Crystal record: Ni5Mg4Ga (P4/m)

Ni5Mg4Ga was modelled from Ni5Zn4Ga (P4/m; itself made from NiZn by substitution) by replacing Zn by Mg.

Method
The geometry is from PBE (VASP, 520 eV cutoff) under symmetry constraints. Values from the machine-learned potential PET-OMat-S and r2SCAN (our DFT code) follow a separate relaxation.

Computing times, on virtual CPUs of a shared Intel Xeon (Granite Rapids) server
Method | k-points | One run
PBE (VASP) | 5×5×11 | not given
r2SCAN (our DFT code) | 5×5×11 | 72 s on 1 CPU
PET-OMat-S | n/a | under 1 s on 1 CPU
One run is the wall time to compute the 10-atom cell from scratch, at fixed geometry with those k-points, plus any analysis of its bands, orbitals and charges, which differs between methods.

The density of states is a broadened average over interpolated bands, and can be 20% or more from the value at the Fermi level itself. The properties listed below are for a state with no moment on Ni.

Structure
data_Ni5Mg4Ga
_symmetry_space_group_name_H-M 'P4/m'
_symmetry_Int_Tables_number 83
_cell_length_a 6.84
_cell_length_b 6.84
_cell_length_c 2.955
_cell_angle_alpha 90
_cell_angle_beta 90
_cell_angle_gamma 90
loop_
_atom_site_label
_atom_site_fract_x
_atom_site_fract_y
_atom_site_fract_z
Ni1 0 0 0
Ni2 0.4011 0.225 0
Mg1 0.0901 0.3042 0.5
Ga1 0.5 0.5 0.5

Properties
Property | Method and value
Formation energy (eV/atom) | PBE gives −0.234, PET-OMat-S gives −0.225, r2SCAN gives −0.178
Volume per atom (Å³) | PBE gives 13.83, PET-OMat-S gives 13.67, r2SCAN gives 13.33
Bulk modulus (GPa) | PET-OMat-S gives 96
Density of states at E_F (states/eV per atom) | PBE gives 0.60, r2SCAN gives 0.56

It has no band gap in PBE, and the states at the Fermi level are mainly Ni d.

Stability
At 0 K, PET-OMat-S finds no imaginary vibration in a supercell of 20 atoms.